Crystal record: PbSiCO (P3m1)

PbSiCO was built from PbSnCS (P3m1; itself made from GaN by substitution) by replacing S by O, then replacing Sn by Si.

How was it computed?
The geometry is from rev-vdW-DF2 (VASP, 520 eV cutoff) under symmetry constraints.

Computing times, on virtual CPUs of a shared server
Method | k-points | One run
rev-vdW-DF2 (VASP) | 12×12×6 | 67 s on 1 CPU
One run is the wall time to compute the 4-atom cell from scratch, at fixed geometry with those k-points, plus any analysis of its bands, orbitals and charges, which differs between methods.

A machine-learned potential finds that this structure, once disturbed, distorts and gains at least 156 meV per atom. The formation energy's elemental references include diamond-cubic C.

What does the calculation predict?
Method | Formation energy (eV/atom) | Volume per atom (Å³)
rev-vdW-DF2 | −0.473 | 14.56

It has no band gap in rev-vdW-DF2.

Where are the atoms?
data_PbSiCO
_symmetry_space_group_name_H-M 'P3m1'
_symmetry_Int_Tables_number 156
_cell_length_a 3.205
_cell_length_b 3.205
_cell_length_c 6.549
_cell_angle_alpha 90
_cell_angle_beta 90
_cell_angle_gamma 120
loop_
_atom_site_label
_atom_site_fract_x
_atom_site_fract_y
_atom_site_fract_z
C1 0.3333 0.6667 0.9457
O1 0 0 0.2725
Si1 0 0 0.0118
Pb1 0.3333 0.6667 0.52

Si has 3 C at 1.90 and 1 O at 1.71 Å.